Relaxed structures: Te

In pure Te, every Te atom was replaced by S or Se. Each began in the structure of Te, and the atoms and the lattice relaxed within its symmetry.

Se (P3221), relaxed in PBE (ABINIT) (doubtful):
{"group": "P3_221", "cell": {"a": 4.485, "c": 5.052}, "sites": [["Se", "3a", 0, 0.2209, "1/3"]]}
